Crystal record: CuBiTe (Pmn21)

This crystal was derived from NiBiTe (Pmn21) by replacing Ni by Cu.

Structure relaxed by r2SCAN in our DFT code. Relaxed separately: PBEsol (our DFT code), the machine-learned potential SevenNet-0 and BEEF-vdW (VASP).

Computing times, on virtual CPUs of a shared AMD EPYC server
Method | k-points | One run
r2SCAN (our DFT code) | 9×7×6 | 1.7 min on 1 CPU
PBEsol (our DFT code) | 9×7×6 | 63 s on 1 CPU
BEEF-vdW (VASP) | 9×7×6 | not given
r2SCAN+rVV10 (our DFT code) | 9×7×6 | 60 s on 1 CPU
HSE06 (our DFT code) | 7×6×5 | 97 s on 4 CPUs
SevenNet-0 | n/a | under 1 s on 1 CPU
One run is the wall time to compute the 6-atom cell from scratch, at fixed geometry with those k-points, plus any analysis of its bands, orbitals and charges, which differs between methods.

BEEF-vdW is a GGA with nonlocal correlation for dispersion forces, fitted with surface chemistry in mind. The density of states is a broadened average over interpolated bands, and can be 20% or more from the value at the Fermi level itself.

Orthorhombic, Pmn21 (No. 31), with a = 4.106 Å, b = 5.509 Å, c = 6.752 Å
Cu 2a (0, 0.278, 0.358)
Te 2a (0, 0.457, 0.727)
Bi 2a (0, 0.021, 0.994)

Formation energy (eV/atom): r2SCAN gives −0.003, PBEsol gives −0.013, SevenNet-0 gives 0.003, BEEF-vdW gives 0.009
Volume per atom (Å³): r2SCAN gives 25.45, PBEsol gives 24.53, SevenNet-0 gives 25.58, BEEF-vdW gives 26.86
Bulk modulus (GPa): PBEsol gives 67, SevenNet-0 gives 47
Density of states at E_F (states/eV per atom): r2SCAN gives 0.30, PBEsol gives 0.33, BEEF-vdW gives 0.33
Shear modulus (GPa): PBEsol gives 22, SevenNet-0 gives 9
Debye temperature from elasticity (K): PBEsol gives 178, SevenNet-0 gives 115
Highest phonon at Γ (cm⁻¹): r2SCAN gives 165, PBEsol gives 176, SevenNet-0 gives 140

It has no band gap in r2SCAN, and the states at the Fermi level are mainly Bi p and Te p. It has none in HSE06 either. With 12×9×7 k-points in place of 9×7×6, r2SCAN gives a density of states at E_F of 0.33 states/eV per atom.

At 0 K, r2SCAN finds no imaginary vibration at the zone centre, though SevenNet-0 finds a vibration that is very soft or unstable.